Relaxed structures: CdAl

The crystal structure of CdAl was changed from Fd-3m to CsCl type or CuPt type. The composition was held, and the atoms and the lattice relaxed within each structure's symmetry.

CdAl (Pm-3m), unstable to distortion according to a learned potential, relaxed in PBEsol (VASP):
{"group": "Pm-3m", "cell": {"a": 3.41}, "sites": [["Al", "1a", 0, 0, 0], ["Cd", "1b", 0.5, 0.5, 0.5]]}

CdAl (R-3m), relaxed in PBEsol (VASP):
{"group": "R-3m", "cell": {"a": 2.948, "c": 15.134}, "sites": [["Al", "3a", 0, 0, 0], ["Cd", "3b", 0, 0, 0.5]]}
